Relaxed structures: ScAl5N6

Biaxial strain was applied to ScAl5N6 in the (11-20) plane. Positive strain is tensile. Indices refer to the conventional cell of the ordered crystal (R3). On the hexagonal axes of the simpler crystal in which Al and Sc aren't told apart, (11-20) is of the type {10-10}. The atoms and the rest of the lattice relaxed, so that the only stress is the imposed one.

ScAl5N6 (R3), +1% biaxial strain in the (11-20) plane, relaxed in LDA (VASP):
12
Lattice="-4.3186 2.9497 2.7293 -0.5153 5.8997 0.0003 -4.3184 2.9494 -2.7287" pbc="T T T"
N -5.353 4.532 -0.968
Al -4.275 2.976 -0.921
Al -1.789 4.904 -0.856
N -2.951 6.399 -0.739
Al -1.509 1.946 -0.003
N -2.673 3.446 -0.007
Al -4.606 5.938 -0.002
N -5.809 7.488 -0.007
Sc -7.545 9.727 -0.009
N -8.816 11.362 -0.007
N -4.314 5.338 1.736
Al -3.079 3.905 1.789

ScAl5N6 (R3), +2% biaxial strain in the (11-20) plane, relaxed in LDA (VASP):
12
Lattice="-4.3615 2.9791 2.7078 -0.5204 5.9582 0.0007 -4.3611 2.9785 -2.7065" pbc="T T T"
Al -4.322 3.008 -0.908
N -5.404 4.569 -0.948
Al -1.81 4.956 -0.85
N -2.977 6.459 -0.729
Al -1.525 1.968 -0.005
N -2.696 3.477 -0.015
Al -4.65 5.994 -0.005
N -5.857 7.551 -0.014
Sc -7.631 9.839 -0.017
N -8.906 11.477 -0.014
N -4.351 5.387 1.735
Al -3.11 3.949 1.78

ScAl5N6 (R3), +3% biaxial strain in the (11-20) plane, relaxed in LDA (VASP):
12
Lattice="-4.4044 3.0084 2.6866 -0.5255 6.0166 0.0011 -4.4037 3.0075 -2.6847" pbc="T T T"
Al -4.369 3.039 -0.895
N -5.455 4.607 -0.927
Al -1.831 5.007 -0.844
N -3.004 6.52 -0.72
Al -1.541 1.989 -0.008
N -2.72 3.508 -0.022
Al -4.693 6.049 -0.007
N -5.906 7.614 -0.021
Sc -7.717 9.951 -0.025
N -8.997 11.592 -0.021
N -4.387 5.437 1.735
Al -3.142 3.993 1.771

ScAl5N6 (R3), +3% biaxial strain in the (11-20) plane, other dimensions held, relaxed in LDA (VASP):
12
Lattice="-4.4041 3.008 2.7515 -0.5255 6.0166 0 -4.4041 3.008 -2.7515" pbc="T T T"
N -5.462 4.612 -0.967
Al -4.366 3.038 -0.925
Al -1.828 5.006 -0.868
N -3.006 6.523 -0.75
Al -1.539 1.986 -0.004
N -2.724 3.512 -0.012
Al -4.69 6.045 -0.004
N -5.911 7.62 -0.011
Sc -7.711 9.941 -0.014
N -8.995 11.593 -0.012
Al -3.141 3.989 1.807
N -4.391 5.443 1.762
